Computed properties of Au2InSn (P-6m2)

Au2InSn was modelled from Au2AgSn (P-6m2; itself made from AuSn by substitution) by replacing Ag by In.

How was it computed?
Structure relaxed by PBEsol in a DFT program. Relaxed separately: the machine-learned potential MACE-MPA-0.

Computing times, on virtual CPUs of a shared Intel Xeon (Granite Rapids) server
Method | k-points | One run
PBEsol | 10×10×7 | 53 s on 1 CPU
r2SCAN | 10×10×7 | 1.8 min on 1 CPU
MACE-MPA-0 | n/a | under 1 s on 1 CPU
One run is the wall time to compute the 4-atom cell from scratch, at fixed geometry with those k-points, plus any analysis of its bands, orbitals and charges, which differs between methods.

The plasma energy is the unscreened one, from the bands' slopes on the Fermi surface, which was sampled on a fine grid of its own, and not on the k-mesh. It is not the plasmon's energy, which is shifted by transitions between bands. Among metals that have been measured, Drude fits to optical data mostly come within 10% of such values for simple and noble metals. They are up to about 40% lower for transition metals and their compounds, and lower still for strongly correlated ones. The mean over directions is a root mean square. Spin-orbit coupling can matter with Au: in tests on metals with 5d elements, it lowered the plasma energy by 5% typically and 17% at most. The resistivity is only the part that phonons cause in a perfect, ordered crystal, by the Boltzmann equation with harmonic phonons and no thermal expansion. In tests, half of 39 compounds measured 1.2 to 2 times PBEsol's, in part from their defects. A third measured more, carbides often several times as much, and a few somewhat less. Spin-orbit coupling is left out, and can matter with Au: in tests with Ta, W, Re, Ir and Pt, leaving it out put the resistivity 4 to 36% low. The mean over directions is the inverse of the mean conductivity, and is near a polycrystal's value.

Where are the atoms?
The crystal is hexagonal (P-6m2). Its primitive cell in extended XYZ format, in Å:
4
Lattice="4.2733 0 0 -2.1367 3.7008 0 0 0 5.58" pbc="T T T"
In 2.137 1.234 2.79
Sn 0 2.467 0
Au 0 0 1.401
Au 0 0 4.179

What does the calculation predict?
Property | Method and value
Formation energy (eV/atom) | PBEsol gives −0.230, MACE-MPA-0 gives −0.205
Volume per atom (Å³) | PBEsol gives 22.06, MACE-MPA-0 gives 23.54
Resistivity from phonons at 300 K (mean over directions), in μΩ cm | PBEsol gives 11.7
Drude plasma energy (mean over directions), in eV | PBEsol gives 6.74

It has no band gap in PBEsol.

What is known of its stability?
At 0 K, PBEsol finds no imaginary vibration in a supercell of 72 atoms.